Relaxed structures: C18H8N4Te2

Biaxial strain was applied to C18H8N4Te2 in the (001) plane. Positive strain is tensile. The atoms and the rest of the lattice relaxed, so that the only stress is the imposed one.

C18H8N4Te2 (C2/m), relaxed in HSE06+D3(BJ):
{"group": "C2/m", "cell": {"a": 11.248, "b": 18.744, "c": 3.331, "beta": 99.24}, "sites": [["C", "4i", 0.1279, 0.5, 0.6318], ["C", "8j", 0.0621, 0.1843, 0.5896], ["C", "8j", 0.0627, 0.3045, 0.5794], ["C", "8j", 0.0647, 0.4346, 0.5705], ["C", "8j", 0.1231, 0.3689, 0.6454], ["H", "8j", 0.1077, 0.1338, 0.6623], ["H", "8j", 0.2186, 0.367, 0.7601], ["N", "8j", 0.1237, 0.2423, 0.6699], ["Te", "4i", 0.1827, 0, 0.2183]]}

C18H8N4Te2 (C2/m), -2% biaxial strain in the (001) plane, relaxed in r2SCAN+D3(BJ):
{"group": "C2/m", "cell": {"a": 10.831, "b": 18.556, "c": 3.367, "beta": 96.09}, "sites": [["C", "4i", 0.1301, 0.5, 0.6331], ["C", "8j", 0.0613, 0.1805, 0.601], ["C", "8j", 0.0633, 0.3021, 0.5851], ["C", "8j", 0.066, 0.4336, 0.5725], ["C", "8j", 0.1251, 0.3672, 0.6526], ["H", "8j", 0.1056, 0.1295, 0.6874], ["H", "8j", 0.2214, 0.3651, 0.7755], ["N", "8j", 0.1239, 0.2393, 0.6877], ["Te", "4i", 0.1745, 0, 0.2295]]}

C18H8N4Te2 (C2/m), -2% biaxial strain in the (001) plane, relaxed in rVV10:
{"group": "C2/m", "cell": {"a": 10.766, "b": 18.661, "c": 3.428, "beta": 96.12}, "sites": [["C", "4i", 0.131, 0.5, 0.6362], ["C", "8j", 0.0619, 0.1801, 0.6006], ["C", "8j", 0.064, 0.3021, 0.5865], ["C", "8j", 0.0666, 0.4336, 0.5745], ["C", "8j", 0.1261, 0.3671, 0.6562], ["H", "8j", 0.1067, 0.1291, 0.6852], ["H", "8j", 0.2232, 0.365, 0.7821], ["N", "8j", 0.1253, 0.239, 0.6883], ["Te", "4i", 0.1697, 0, 0.2234]]}

C18H8N4Te2 (C2/m), -2% biaxial strain in the (001) plane, relaxed in HSE06+D3(BJ):
{"group": "C2/m", "cell": {"a": 11.077, "b": 18.333, "c": 3.341, "beta": 98.16}, "sites": [["C", "4i", 0.1285, 0.5, 0.6363], ["C", "8j", 0.0619, 0.1777, 0.5946], ["C", "8j", 0.0629, 0.3004, 0.5824], ["C", "8j", 0.065, 0.4331, 0.573], ["C", "8j", 0.1239, 0.3661, 0.6506], ["H", "8j", 0.1071, 0.1261, 0.6731], ["H", "8j", 0.2197, 0.364, 0.77], ["N", "8j", 0.1239, 0.2369, 0.6779], ["Te", "4i", 0.1806, 0, 0.2117]]}

C18H8N4Te2 (C2/m), -1% biaxial strain in the (001) plane, relaxed in r2SCAN+D3(BJ):
{"group": "C2/m", "cell": {"a": 10.939, "b": 18.746, "c": 3.355, "beta": 96.62}, "sites": [["C", "4i", 0.1295, 0.5, 0.6306], ["C", "8j", 0.0614, 0.1835, 0.5982], ["C", "8j", 0.0631, 0.304, 0.5836], ["C", "8j", 0.0657, 0.4343, 0.5712], ["C", "8j", 0.1245, 0.3684, 0.6499], ["H", "8j", 0.1061, 0.133, 0.6811], ["H", "8j", 0.2205, 0.3664, 0.7702], ["N", "8j", 0.1237, 0.2417, 0.6835], ["Te", "4i", 0.1763, 0, 0.2333]]}

C18H8N4Te2 (C2/m), -1% biaxial strain in the (001) plane, relaxed in rVV10:
{"group": "C2/m", "cell": {"a": 10.874, "b": 18.851, "c": 3.411, "beta": 96.83}, "sites": [["C", "4i", 0.1306, 0.5, 0.6335], ["C", "8j", 0.0622, 0.1831, 0.5972], ["C", "8j", 0.0639, 0.3039, 0.5845], ["C", "8j", 0.0664, 0.4342, 0.573], ["C", "8j", 0.1258, 0.3683, 0.6527], ["H", "8j", 0.1076, 0.1325, 0.6779], ["H", "8j", 0.2228, 0.3663, 0.7751], ["N", "8j", 0.1256, 0.2414, 0.6833], ["Te", "4i", 0.1712, 0, 0.2262]]}

C18H8N4Te2 (C2/m), -1% biaxial strain in the (001) plane, relaxed in HSE06+D3(BJ):
{"group": "C2/m", "cell": {"a": 11.19, "b": 18.52, "c": 3.334, "beta": 98.89}, "sites": [["C", "4i", 0.128, 0.5, 0.6346], ["C", "8j", 0.062, 0.1806, 0.5913], ["C", "8j", 0.0627, 0.3023, 0.5807], ["C", "8j", 0.0648, 0.4338, 0.572], ["C", "8j", 0.1234, 0.3673, 0.648], ["H", "8j", 0.1075, 0.1295, 0.6658], ["H", "8j", 0.2189, 0.3653, 0.765], ["N", "8j", 0.1238, 0.2393, 0.6729], ["Te", "4i", 0.1823, 0, 0.2131]]}

C18H8N4Te2 (C2/m), +1% biaxial strain in the (001) plane, relaxed in r2SCAN+D3(BJ):
{"group": "C2/m", "cell": {"a": 11.141, "b": 19.124, "c": 3.337, "beta": 97.49}, "sites": [["C", "4i", 0.1283, 0.5, 0.6261], ["C", "8j", 0.0613, 0.1894, 0.5935], ["C", "8j", 0.0626, 0.3076, 0.581], ["C", "8j", 0.0651, 0.4355, 0.5689], ["C", "8j", 0.1232, 0.371, 0.6452], ["H", "8j", 0.1065, 0.1399, 0.6709], ["H", "8j", 0.2185, 0.3691, 0.7608], ["N", "8j", 0.1231, 0.2466, 0.6762], ["Te", "4i", 0.1801, 0, 0.2405]]}

C18H8N4Te2 (C2/m), +1% biaxial strain in the (001) plane, relaxed in rVV10:
{"group": "C2/m", "cell": {"a": 11.075, "b": 19.232, "c": 3.381, "beta": 97.95}, "sites": [["C", "4i", 0.1297, 0.5, 0.6277], ["C", "8j", 0.0623, 0.189, 0.5926], ["C", "8j", 0.0636, 0.3075, 0.5814], ["C", "8j", 0.066, 0.4355, 0.57], ["C", "8j", 0.1249, 0.3709, 0.6467], ["H", "8j", 0.1082, 0.1394, 0.6683], ["H", "8j", 0.2216, 0.369, 0.7636], ["N", "8j", 0.1253, 0.2463, 0.6756], ["Te", "4i", 0.1743, 0, 0.2351]]}

C18H8N4Te2 (C2/m), +1% biaxial strain in the (001) plane, relaxed in HSE06+D3(BJ):
{"group": "C2/m", "cell": {"a": 11.401, "b": 18.894, "c": 3.327, "beta": 100.32}, "sites": [["C", "4i", 0.127, 0.5, 0.631], ["C", "8j", 0.0621, 0.1866, 0.5851], ["C", "8j", 0.0624, 0.306, 0.5772], ["C", "8j", 0.0642, 0.4351, 0.5697], ["C", "8j", 0.1224, 0.3698, 0.6426], ["H", "8j", 0.1081, 0.1364, 0.6528], ["H", "8j", 0.2174, 0.368, 0.7546], ["N", "8j", 0.1235, 0.2442, 0.6628], ["Te", "4i", 0.1854, 0, 0.2152]]}

C18H8N4Te2 (C2/m), +2% biaxial strain in the (001) plane, relaxed in r2SCAN+D3(BJ):
{"group": "C2/m", "cell": {"a": 11.243, "b": 19.314, "c": 3.328, "beta": 98.07}, "sites": [["C", "4i", 0.1276, 0.5, 0.6257], ["C", "8j", 0.0614, 0.1924, 0.5909], ["C", "8j", 0.0624, 0.3095, 0.5801], ["C", "8j", 0.0647, 0.4362, 0.5686], ["C", "8j", 0.1226, 0.3722, 0.644], ["H", "8j", 0.1068, 0.1433, 0.6651], ["H", "8j", 0.2175, 0.3704, 0.7583], ["N", "8j", 0.1229, 0.2491, 0.6727], ["Te", "4i", 0.1821, 0, 0.2397]]}

C18H8N4Te2 (C2/m), +2% biaxial strain in the (001) plane, relaxed in rVV10:
{"group": "C2/m", "cell": {"a": 11.178, "b": 19.423, "c": 3.366, "beta": 98.86}, "sites": [["C", "4i", 0.1293, 0.5, 0.6259], ["C", "8j", 0.0626, 0.1919, 0.5889], ["C", "8j", 0.0636, 0.3093, 0.579], ["C", "8j", 0.0658, 0.4361, 0.5686], ["C", "8j", 0.1247, 0.3721, 0.6428], ["H", "8j", 0.109, 0.1427, 0.6608], ["H", "8j", 0.2214, 0.3702, 0.7557], ["N", "8j", 0.1256, 0.2487, 0.6695], ["Te", "4i", 0.1757, 0, 0.2338]]}

C18H8N4Te2 (C2/m), +2% biaxial strain in the (001) plane, relaxed in HSE06+D3(BJ):
{"group": "C2/m", "cell": {"a": 11.508, "b": 19.081, "c": 3.324, "beta": 100.91}, "sites": [["C", "4i", 0.1264, 0.5, 0.6289], ["C", "8j", 0.062, 0.1896, 0.5827], ["C", "8j", 0.0622, 0.3078, 0.5757], ["C", "8j", 0.0639, 0.4357, 0.5686], ["C", "8j", 0.1218, 0.3711, 0.6399], ["H", "8j", 0.108, 0.14, 0.6478], ["H", "8j", 0.2164, 0.3694, 0.7497], ["N", "8j", 0.1231, 0.2467, 0.6588], ["Te", "4i", 0.1872, 0, 0.2175]]}

C18H8N4Te2 (C2/m), +2% biaxial strain in the (001) plane, other dimensions held, relaxed in r2SCAN+D3(BJ):
{"group": "C2/m", "cell": {"a": 11.277, "b": 19.314, "c": 3.347, "beta": 97.33}, "sites": [["C", "4i", 0.1268, 0.5, 0.6242], ["C", "8j", 0.0607, 0.1924, 0.5916], ["C", "8j", 0.0618, 0.3095, 0.5802], ["C", "8j", 0.0643, 0.4362, 0.568], ["C", "8j", 0.1217, 0.3722, 0.6438], ["H", "8j", 0.1056, 0.1434, 0.6667], ["H", "8j", 0.2158, 0.3704, 0.7582], ["N", "8j", 0.1217, 0.2491, 0.6735], ["Te", "4i", 0.1838, 0, 0.2456]]}

C18H8N4Te2 (C2/m), +2% biaxial strain in the (001) plane, other dimensions held, relaxed in rVV10:
{"group": "C2/m", "cell": {"a": 11.21, "b": 19.423, "c": 3.395, "beta": 97.51}, "sites": [["C", "4i", 0.1281, 0.5, 0.6242], ["C", "8j", 0.0615, 0.192, 0.5909], ["C", "8j", 0.0627, 0.3094, 0.5801], ["C", "8j", 0.0651, 0.4361, 0.5682], ["C", "8j", 0.1232, 0.3721, 0.6438], ["H", "8j", 0.1069, 0.1428, 0.6647], ["H", "8j", 0.2186, 0.3702, 0.7582], ["N", "8j", 0.1236, 0.2488, 0.673], ["Te", "4i", 0.1783, 0, 0.2443]]}

C18H8N4Te2 (C2/m), +2% biaxial strain in the (001) plane, other dimensions held, relaxed in HSE06+D3(BJ):
{"group": "C2/m", "cell": {"a": 11.538, "b": 19.081, "c": 3.331, "beta": 99.92}, "sites": [["C", "4i", 0.1254, 0.5, 0.6281], ["C", "8j", 0.0613, 0.1896, 0.5837], ["C", "8j", 0.0616, 0.3078, 0.5761], ["C", "8j", 0.0634, 0.4357, 0.5684], ["C", "8j", 0.1207, 0.3711, 0.6402], ["H", "8j", 0.1068, 0.14, 0.65], ["H", "8j", 0.2145, 0.3694, 0.7505], ["N", "8j", 0.1218, 0.2467, 0.6605], ["Te", "4i", 0.1893, 0, 0.2233]]}
